Relaxed structures: Ba3ZnP2S

Films of Ba3ZnP2S with (110) faces were cut to different thicknesses. Each has the bulk's composition, and bare surfaces. Indices refer to the conventional cell of the ordered crystal (P4/mmm). The in-plane lattice was held at the bulk's, and all atoms relaxed.

The (110) surface of Ba3ZnP2S (P4/mmm), 6.6 Å film, relaxed in PBE (Quantum ESPRESSO):
14
Lattice="10.9089 0 0 0 6.5869 0 0 0 16.2983" pbc="T T F"
Zn 0 0 6.473
P 2.229 0 6.495
Ba 5.454 0 6.503
P 8.68 0 6.495
Ba 2.411 3.293 6.619
Ba 8.498 3.293 6.619
S 5.454 3.293 6.69
S 5.454 0 9.608
Ba 2.411 0 9.68
Ba 8.498 0 9.68
Zn 0 3.293 9.825
P 2.229 3.293 9.803
Ba 5.454 3.293 9.796
P 8.68 3.293 9.803

The (110) surface of Ba3ZnP2S (P4/mmm), 9.9 Å film, relaxed in PBE (Quantum ESPRESSO):
21
Lattice="10.9089 0 0 0 6.5869 0 0 0 19.5966" pbc="T T F"
Zn 0 0 6.455
P 2.232 0 6.489
P 8.677 0 6.489
Ba 5.454 0 6.595
Ba 2.423 3.293 6.579
S 5.454 3.293 6.641
Ba 8.485 3.293 6.579
Ba 2.318 0 9.798
S 5.454 0 9.798
Ba 8.591 0 9.798
Zn 0 3.293 9.798
P 2.215 3.293 9.798
Ba 5.454 3.293 9.798
P 8.694 3.293 9.798
Ba 5.454 0 13.002
Ba 2.423 3.293 13.017
S 5.454 3.293 12.955
Ba 8.485 3.293 13.017
Zn 0 0 13.142
P 2.232 0 13.108
P 8.677 0 13.108

The (110) surface of Ba3ZnP2S (P4/mmm), 13.2 Å film, relaxed in PBE (Quantum ESPRESSO):
28
Lattice="10.9089 0 0 0 6.5869 0 0 0 22.8949" pbc="T T F"
Zn 0 0 6.45
P 2.232 0 6.48
P 8.676 0 6.48
Ba 5.454 0 6.593
Ba 2.427 3.293 6.583
Ba 8.482 3.293 6.583
S 5.454 3.293 6.698
Ba 2.33 0 9.767
S 5.454 0 9.778
Ba 8.579 0 9.767
Zn 0 3.293 9.776
P 2.214 3.293 9.789
P 8.694 3.293 9.789
Ba 5.454 3.293 9.856
Ba 5.454 0 13.039
Zn 0 0 13.119
P 2.214 0 13.105
P 8.694 0 13.105
Ba 2.33 3.293 13.128
S 5.454 3.293 13.117
Ba 8.579 3.293 13.128
S 5.454 0 16.197
Ba 2.427 0 16.311
Ba 8.482 0 16.311
Ba 5.454 3.293 16.302
Zn 0 3.293 16.445
P 2.232 3.293 16.415
P 8.676 3.293 16.415

The (110) surface of Ba3ZnP2S (P4/mmm), 16.5 Å film, relaxed in PBE (Quantum ESPRESSO):
35
Lattice="10.9089 0 0 0 6.5869 0 0 0 26.1931" pbc="T T F"
Zn 0 0 6.449
P 2.233 0 6.479
P 8.676 0 6.479
Ba 5.454 0 6.612
Ba 2.427 3.293 6.579
Ba 8.482 3.293 6.579
S 5.454 3.293 6.7
Ba 2.332 0 9.772
S 5.454 0 9.815
Ba 8.577 0 9.772
Zn 0 3.293 9.775
P 2.214 3.293 9.784
P 8.695 3.293 9.784
Ba 5.454 3.293 9.855
Zn 0 0 13.097
P 2.215 0 13.097
Ba 5.454 0 13.097
P 8.694 0 13.097
Ba 2.341 3.293 13.097
S 5.454 3.293 13.097
Ba 8.568 3.293 13.097
Ba 5.454 3.293 16.338
Ba 2.332 0 16.421
S 5.454 0 16.378
Ba 8.577 0 16.421
Zn 0 3.293 16.418
P 2.214 3.293 16.409
P 8.695 3.293 16.409
S 5.454 3.293 19.493
Ba 5.454 0 19.581
Ba 2.427 3.293 19.614
Ba 8.482 3.293 19.614
Zn 0 0 19.744
P 2.233 0 19.714
P 8.676 0 19.714
